Tetragonal W8Mo from first principles

The starting structure is a calculated one from the Alexandria database (agm003300225).

How was it computed?
The geometry is from r2SCAN (our DFT code, 500 eV cutoff) under symmetry constraints. Single-point runs followed with the hybrid HSE06 (our DFT code). Values from PBEsol (our DFT code) follow a separate relaxation.

Computing times, on virtual CPUs of a shared AMD EPYC server
Method | k-points | One run
r2SCAN (our DFT code) | 10×10×10 | 1.7 min on 1 CPU
r2SCAN (VASP) | 10×10×10 | not given
PBEsol (our DFT code) | 10×10×10 | 65 s on 1 CPU
r2SCAN+SOC (our DFT code) | 10×10×10 | 2.6 min on 2 CPUs
SCAN+rVV10 (VASP) | 10×10×10 | not given
HSE06 (our DFT code) | 10×10×10 | 60 s on 16 CPUs
One run is the wall time to compute the 9-atom cell from scratch, at fixed geometry with those k-points, plus any analysis of its bands, orbitals and charges, which differs between methods.

HSE06 tends to make a metal's bands too wide and its moments too large, so a GGA is often nearer to measurement. The density of states is a broadened average over interpolated bands, and can be 20% or more from the value at the Fermi level itself.

Where are the atoms?
The crystal is tetragonal (I4/mmm). Its primitive cell in JSON:
{"lattice_angstrom": [[0.0, 0.0, -3.1701], [4.7479, -4.7479, -1.585], [-4.7479, -4.7479, 1.585]], "species": ["Mo", "W", "W", "W", "W", "W", "W", "W", "W"], "fractional": [[0.0, 0.0, 0.0], [0.6666, 0.0, 0.3331], [0.3334, 0.0, 0.6669], [0.3334, 0.3331, 0.0], [0.6666, 0.6669, 0.0], [0.6667, 0.3333, 0.6667], [0.3333, 0.6667, 0.3333], [0.0, 0.6667, 0.6667], [0.0, 0.3333, 0.3333]]}

What is known of its stability?
At 0 K, PBEsol finds no imaginary vibration at the zone centre.

What does the calculation predict?
Property | Method and value
Formation energy (eV/atom) | r2SCAN gives −0.002, PBEsol gives −0.004
Volume per atom (Å³) | r2SCAN gives 15.88, PBEsol gives 15.65
Bulk modulus (GPa) | PBEsol gives 319
Density of states at E_F (states/eV per atom) | r2SCAN gives 0.42, HSE06 gives 0.32, PBEsol gives 0.47
Shear modulus (GPa) | PBEsol gives 152
Debye temperature from elasticity (K) | PBEsol gives 381

It has no band gap in r2SCAN, and the states at the Fermi level are mainly W d. It has none in HSE06 either.